Relaxed structures: Ag

In pure Ag, one Ag atom in 27 was replaced by Si, Fe or Hg. All runs used one cell of 27 atoms, in which the atoms and the lattice relaxed.

Si substituting for Ag in Ag (Fm-3m), 1 in 27, relaxed in PBE (VASP):
{"group": "Fm-3m", "cell": {"a": 12.418}, "sites": [["Ag", "24e", 0, 0, 0.3339], ["Ag", "32f", 0.1667, 0.1667, 0.3333], ["Ag", "48h", 0, 0.1654, 0.1654], ["Si", "4a", 0, 0, 0]]}

Fe substituting for Ag in Ag (Fm-3m), 1 in 27, spin-polarized, relaxed in PBE (VASP):
{"group": "Fm-3m", "cell": {"a": 12.398}, "sites": [["Ag", "24e", 0, 0, 0.3335], ["Ag", "32f", 0.1666, 0.1666, 0.3334], ["Ag", "48h", 0, 0.1648, 0.1648], ["Fe", "4a", 0, 0, 0]]}

Hg substituting for Ag in Ag (Fm-3m), 1 in 27, relaxed in PBE (VASP):
{"group": "Fm-3m", "cell": {"a": 12.48}, "sites": [["Ag", "24e", 0, 0, 0.3338], ["Ag", "32f", 0.1667, 0.1667, 0.3333], ["Ag", "48h", 0, 0.168, 0.168], ["Hg", "4a", 0, 0, 0]]}
